SrCeH6 (R-3m)

The starting structure is that of LaH3 (Fm-3m), with La replaced by equal parts of Sr and Ce in one ordered arrangement.

We optimised the atoms and lattice with plane-wave PBEsol in VASP, keeping the symmetry. For comparison we relaxed it with the machine-learned potential MACE-MPA-0.

Computing times, on virtual CPUs of a shared server
Method | k-points | One run
PBEsol (VASP) | 12×12×12 | 3.4 min on 6 CPUs
MACE-MPA-0 | n/a | under 1 s on 1 CPU
One run is the wall time to compute the 8-atom cell from scratch, at fixed geometry with those k-points, plus any analysis of its bands, orbitals and charges, which differs between methods.

The density of states is a broadened average over interpolated bands, and can be 20% or more from the value at the Fermi level itself. The orbitals' densities at the program's own Fermi level add up to more than the PBEsol density of states. Two such values in three are over 10% too low, and some by half. The spins were started parallel, and another order may lie lower. The k-mesh alone can make changes of about 3% in the density of states, so its trend here is hardly resolved.

data_SrCeH6
_symmetry_space_group_name_H-M 'R-3m'
_symmetry_Int_Tables_number 166
_cell_length_a 3.766
_cell_length_b 3.766
_cell_length_c 19.403
_cell_angle_alpha 90
_cell_angle_beta 90
_cell_angle_gamma 120
loop_
_atom_site_label
_atom_site_fract_x
_atom_site_fract_y
_atom_site_fract_z
H1 0 0 0.2266
H2 0 0 0.1255
H3 0 0 0.3845
Sr1 0 0 0
Ce1 0 0 0.5

At 0 K, MACE-MPA-0 finds no imaginary vibration in a supercell of 64 atoms.

Formation energy (eV/atom): PBEsol gives −0.501, MACE-MPA-0 gives −0.524
Spin moment per atom (μB): PBEsol gives 0.02
Volume per atom (Å³): PBEsol gives 9.93, MACE-MPA-0 gives 10.37
Bulk modulus (GPa): MACE-MPA-0 gives 58
Density of states at E_F (states/eV per atom): PBEsol gives 0.34

It has no band gap in PBEsol, and the states at the Fermi level are mainly Ce f.